Relaxed structures: BaAg2SiSe2Te2

Films of BaAg2SiSe2Te2 with (110) faces were cut to different thicknesses. Each has the bulk's composition, and bare surfaces. Indices refer to the conventional cell of the ordered crystal (Fmm2). The in-plane lattice was held at the bulk's, and all atoms relaxed.

The (110) surface of BaAg2SiSe2Te2 (Fmm2), 3.6 Å film, relaxed in HSE06 (our DFT code):
8
Lattice="8.6699 0 0 0 7.3793 0 0 0 15.8419" pbc="T T F"
Te 3.459 4.915 6.489
Se 0.483 2.078 6.762
Si 1.888 3.501 7.921
Ba 6.434 3.501 7.921
Ag 0.638 7.19 7.921
Ag 3.516 7.19 7.921
Se 0.483 4.923 9.08
Te 3.459 2.086 9.353

The (110) surface of BaAg2SiSe2Te2 (Fmm2), 3.6 Å film, relaxed in PBEsol (GPAW):
8
Lattice="8.4886 0 0 0 7.2669 0 0 0 15.8419" pbc="T T F"
Te 3.398 4.875 6.47
Se 0.468 2.015 6.736
Si 1.855 3.447 7.921
Ba 6.29 3.447 7.921
Ag 0.638 7.081 7.921
Ag 3.422 7.081 7.921
Se 0.468 4.879 9.106
Te 3.398 2.02 9.372

The (110) surface of BaAg2SiSe2Te2 (Fmm2), 3.6 Å film, relaxed in r2SCAN (our DFT code):
8
Lattice="8.63 0 0 0 7.3759 0 0 0 15.8419" pbc="T T F"
Te 3.438 4.928 6.472
Se 0.49 2.066 6.753
Si 1.881 3.499 7.921
Ba 6.402 3.499 7.921
Ag 0.661 7.187 7.921
Ag 3.468 7.187 7.921
Se 0.49 4.932 9.089
Te 3.438 2.07 9.369

The (110) surface of BaAg2SiSe2Te2 (Fmm2), 7.3 Å film, relaxed in HSE06 (our DFT code):
16
Lattice="8.6699 0 0 0 7.3793 0 0 0 19.4717" pbc="T T F"
Te 3.571 4.831 6.211
Se 0.422 2.313 6.475
Si 1.894 3.599 7.621
Ag 3.476 7.078 7.671
Ag 0.552 0.18 7.975
Ba 6.453 3.626 8.053
Se 0.693 5.092 8.924
Te 3.3 2.005 9.084
Te 7.635 1.118 10.387
Se 5.028 5.41 10.548
Ba 2.118 6.876 11.419
Ag 4.887 2.943 11.496
Ag 7.811 3.424 11.8
Si 6.229 6.903 11.85
Se 4.757 0.81 12.997
Te 7.906 5.671 13.261

The (110) surface of BaAg2SiSe2Te2 (Fmm2), 7.3 Å film, relaxed in PBEsol (GPAW):
16
Lattice="8.4886 0 0 0 7.2669 0 0 0 19.4717" pbc="T T F"
Te 3.352 4.855 6.301
Se 0.391 2.13 6.525
Si 1.823 3.438 7.69
Ba 6.216 3.536 7.93
Ag 0.756 0.141 8.165
Ag 3.548 6.626 8.316
Se 0.603 4.931 9.043
Te 3.246 1.909 9.205
Te 7.49 1.166 10.267
Se 4.847 5.411 10.429
Ag 7.793 3.716 11.156
Ag 5 2.934 11.307
Ba 1.971 6.806 11.542
Si 6.067 6.904 11.781
Se 4.635 0.945 12.947
Te 7.596 5.487 13.171

The (110) surface of BaAg2SiSe2Te2 (Fmm2), 7.3 Å film, relaxed in r2SCAN (our DFT code):
16
Lattice="8.63 0 0 0 7.3759 0 0 0 19.4717" pbc="T T F"
Te 3.449 4.861 6.263
Se 0.43 2.21 6.508
Si 1.861 3.513 7.677
Ag 0.674 0.069 8.006
Ba 6.369 3.597 7.973
Ag 3.535 6.896 8.038
Se 0.645 4.993 9.014
Te 3.304 1.982 9.178
Te 7.619 1.139 10.293
Se 4.96 5.504 10.457
Ag 7.85 3.601 11.434
Ag 4.989 3.052 11.466
Ba 2.054 6.901 11.499
Si 6.176 6.985 11.795
Se 4.745 0.911 12.964
Te 7.764 5.637 13.209

The (110) surface of BaAg2SiSe2Te2 (Fmm2), 10.9 Å film, relaxed in HSE06 (our DFT code):
24
Lattice="8.6699 0 0 0 7.3793 0 0 0 23.1015" pbc="T T F"
Te 3.529 4.93 6.206
Se 0.454 2.342 6.449
Si 1.901 3.637 7.613
Ag 0.8 0.098 7.708
Ba 6.421 3.67 7.964
Ag 3.691 6.924 8.068
Se 0.685 5.133 8.891
Te 3.295 2.08 9.12
Te 7.675 1.073 10.102
Se 4.91 5.657 10.248
Ag 4.194 3.312 11.551
Ag 7.967 3.312 11.551
Ba 2.007 7.001 11.551
Si 6.201 7.001 11.551
Se 4.91 0.967 12.853
Te 7.675 5.551 13
Te 3.295 4.544 13.982
Se 0.685 1.491 14.21
Ag 3.691 7.079 15.034
Ba 6.421 2.953 15.137
Ag 0.8 6.526 15.394
Si 1.901 2.987 15.488
Se 0.454 4.282 16.653
Te 3.529 1.694 16.895

The (110) surface of BaAg2SiSe2Te2 (Fmm2), 10.9 Å film, relaxed in PBEsol (GPAW):
24
Lattice="8.4886 0 0 0 7.2669 0 0 0 23.1015" pbc="T T F"
Te 3.415 4.939 6.251
Se 0.44 2.252 6.501
Si 1.857 3.582 7.68
Ag 0.836 0.117 7.863
Ba 6.258 3.629 7.963
Ag 3.587 6.817 8.171
Se 0.619 5.064 8.981
Te 3.272 2.041 9.198
Te 7.526 1.082 10.062
Se 4.788 5.535 10.247
Ag 4.445 3.261 11.551
Ag 7.585 3.261 11.551
Ba 1.952 6.895 11.551
Si 6.092 6.895 11.551
Se 4.788 0.988 12.855
Te 7.526 5.441 13.04
Te 3.272 4.482 13.903
Se 0.619 1.458 14.12
Ag 3.587 6.973 14.93
Ba 6.258 2.894 15.139
Ag 0.836 6.406 15.239
Si 1.857 2.941 15.422
Se 0.44 4.271 16.6
Te 3.415 1.584 16.851

The (110) surface of BaAg2SiSe2Te2 (Fmm2), 10.9 Å film, relaxed in r2SCAN (our DFT code):
24
Lattice="8.63 0 0 0 7.3759 0 0 0 23.1015" pbc="T T F"
Te 3.479 4.963 6.201
Se 0.469 2.31 6.461
Si 1.891 3.629 7.632
Ag 0.828 0.084 7.753
Ba 6.383 3.678 7.934
Ag 3.633 6.955 8.055
Se 0.663 5.117 8.922
Te 3.309 2.083 9.15
Te 7.625 1.079 10.083
Se 4.876 5.652 10.236
Ag 4.49 3.31 11.551
Ag 7.739 3.31 11.551
Ba 1.989 6.998 11.551
Si 6.163 6.998 11.551
Se 4.876 0.969 12.866
Te 7.625 5.541 13.018
Te 3.309 4.537 13.951
Se 0.663 1.504 14.18
Ag 3.633 7.042 15.047
Ba 6.383 2.943 15.167
Ag 0.828 6.537 15.349
Si 1.891 2.992 15.469
Se 0.469 4.31 16.641
Te 3.479 1.657 16.901

The (110) surface of BaAg2SiSe2Te2 (Fmm2), 14.5 Å film, relaxed in HSE06 (our DFT code):
32
Lattice="8.6699 0 0 0 7.3793 0 0 0 26.7313" pbc="T T F"
Te 3.612 4.964 6.102
Se 0.471 2.434 6.358
Si 1.944 3.719 7.502
Ag 0.825 0.191 7.599
Ba 6.473 3.757 7.938
Ag 3.723 6.971 7.946
Se 0.746 5.236 8.77
Te 3.311 2.123 8.999
Te 7.646 1.132 10.026
Se 4.895 5.721 10.196
Ag 4.232 3.302 11.385
Ba 1.999 7.059 11.422
Si 6.194 7.064 11.49
Ag 8.055 3.101 11.862
Se 4.932 1.038 12.813
Te 7.671 5.583 12.911
Te 3.336 4.541 13.82
Se 0.598 1.708 13.918
Ag 3.72 7.023 14.869
Si 1.859 3.061 15.242
Ba 6.334 3.066 15.31
Ag 8.567 6.823 15.347
Se 0.56 4.404 16.535
Te 3.311 1.613 16.705
Te 7.646 0.623 17.733
Se 5.081 4.888 17.962
Ag 8.058 3.153 18.785
Ba 2.138 6.367 18.793
Ag 5.16 2.554 19.132
Si 6.279 6.406 19.23
Se 4.806 0.311 20.374
Te 7.947 5.16 20.63

The (110) surface of BaAg2SiSe2Te2 (Fmm2), 14.5 Å film, relaxed in PBEsol (GPAW):
32
Lattice="8.4886 0 0 0 7.2669 0 0 0 26.7313" pbc="T T F"
Te 3.487 4.961 6.194
Se 0.453 2.319 6.485
Si 1.904 3.644 7.629
Ag 0.857 0.193 7.843
Ba 6.298 3.719 7.976
Ag 3.614 6.834 8.12
Se 0.682 5.14 8.929
Te 3.302 2.065 9.128
Te 7.444 1.121 10.028
Se 4.745 5.566 10.269
Ag 4.626 3.17 11.402
Ba 1.926 6.973 11.481
Si 6.055 6.931 11.561
Ag 7.643 3.101 11.814
Se 4.762 1.005 12.905
Te 7.536 5.484 13.006
Te 3.292 4.486 13.726
Se 0.518 1.698 13.826
Ag 3.399 6.869 14.918
Si 1.81 3.039 15.17
Ba 6.171 2.997 15.25
Ag 0.382 6.8 15.329
Se 0.501 4.404 16.462
Te 3.199 1.582 16.703
Te 7.546 0.639 17.603
Se 4.926 4.83 17.803
Ag 7.859 3.137 18.612
Ba 2.054 6.251 18.756
Ag 5.102 2.51 18.889
Si 6.148 6.326 19.103
Se 4.697 0.384 20.246
Te 7.731 5.009 20.537

The (110) surface of BaAg2SiSe2Te2 (Fmm2), 14.5 Å film, relaxed in r2SCAN (our DFT code):
32
Lattice="8.63 0 0 0 7.3759 0 0 0 26.7313" pbc="T T F"
Te 3.544 4.988 6.124
Se 0.486 2.372 6.406
Si 1.933 3.684 7.556
Ag 0.852 0.147 7.681
Ba 6.425 3.751 7.916
Ag 3.664 6.993 7.96
Se 0.716 5.187 8.838
Te 3.333 2.111 9.065
Te 7.57 1.114 10.02
Se 4.857 5.684 10.216
Ag 4.661 3.256 11.401
Ba 1.968 7.059 11.444
Si 6.14 7.038 11.525
Ag 7.788 3.178 11.747
Se 4.862 0.998 12.864
Te 7.625 5.578 12.965
Te 3.31 4.542 13.766
Se 0.547 1.746 13.867
Ag 3.473 6.942 14.984
Si 1.825 3.082 15.206
Ba 6.283 3.061 15.287
Ag 0.346 6.864 15.33
Se 0.542 4.436 16.515
Te 3.255 1.63 16.711
Te 7.648 0.633 17.666
Se 5.031 4.933 17.894
Ag 7.979 3.127 18.772
Ba 2.11 6.368 18.815
Ag 5.167 2.597 19.05
Si 6.248 6.436 19.175
Se 4.801 0.372 20.325
Te 7.859 5.132 20.607
